Relaxed structures: Na2Mg2SbAs

Films of Na2Mg2SbAs with (110) faces were cut to different thicknesses. Each has the bulk's composition, and bare surfaces. Indices refer to the conventional cell of the ordered crystal (Pmma). The in-plane lattice was held at the bulk's, and all atoms relaxed.

Na2Mg2SbAs (Pmma), relaxed in PBEsol (VASP):
{"group": "Pmma", "cell": {"a": 6.374, "b": 6.35, "c": 7.384}, "sites": [["As", "2e", 0.25, 0, 0.7911], ["Mg", "4g", 0, 0.2396, 0], ["Na", "2e", 0.25, 0, 0.3781], ["Na", "2f", 0.25, 0.5, 0.6537], ["Sb", "2f", 0.25, 0.5, 0.2359]]}

The (110) surface of Na2Mg2SbAs (Pmma), 4.5 Å film, relaxed in PBEsol (VASP):
12
Lattice="8.9976 0 0 0 7.3844 0 0 0 15.3431" pbc="T T F"
Na 4.424 2.673 6.519
Sb 4.462 5.665 6.545
Mg 6.885 7.002 6.596
Na 0.063 2.905 6.748
Mg 2.095 7.063 6.815
As 8.984 5.664 7.214
As 6.735 1.72 8.129
Mg 4.627 0.321 8.528
Na 6.659 4.479 8.595
Mg 8.834 0.382 8.747
Sb 2.26 1.719 8.798
Na 2.298 4.712 8.824

The (110) surface of Na2Mg2SbAs (Pmma), 6.7 Å film, relaxed in PBEsol (VASP):
18
Lattice="8.9976 0 0 0 7.3844 0 0 0 17.5924" pbc="T T F"
Sb 4.507 5.921 6.09
Mg 2.1 7.105 6.582
Mg 6.865 7.166 6.66
Na 4.538 2.798 6.753
As 8.966 5.765 6.801
Na 8.904 2.889 6.975
Mg 4.523 7.288 8.638
As 6.731 1.587 8.796
Sb 2.232 1.718 8.796
Na 6.731 4.7 8.796
Na 2.232 4.81 8.796
Mg 8.938 7.288 8.954
Na 4.558 2.889 10.617
Na 8.923 2.798 10.839
As 4.496 5.765 10.792
Mg 6.597 7.166 10.933
Mg 2.364 7.105 11.01
Sb 8.955 5.921 11.502

The (110) surface of Na2Mg2SbAs (Pmma), 9.0 Å film, relaxed in PBEsol (VASP):
24
Lattice="8.9976 0 0 0 7.3844 0 0 0 19.8418" pbc="T T F"
Sb 4.487 5.574 6.468
Mg 2.12 6.939 6.585
Mg 6.815 6.97 6.684
Na 4.604 2.554 6.762
As 8.957 5.628 6.81
Na 8.856 2.79 6.877
Sb 2.235 1.646 8.588
As 6.721 1.488 8.663
Mg 4.529 7.244 8.782
Mg 8.926 7.31 8.809
Na 6.737 4.588 8.932
Na 2.204 4.735 8.881
Na 4.466 2.796 10.91
Mg 2.277 0.075 11.033
Na 0.001 2.65 10.96
Mg 6.674 0.14 11.06
As 4.482 5.896 11.179
Sb 8.968 5.739 11.254
As 2.246 1.756 13.032
Na 2.347 4.594 12.965
Na 6.599 4.83 13.08
Mg 4.388 0.414 13.158
Mg 0.086 0.445 13.257
Sb 6.716 1.81 13.374
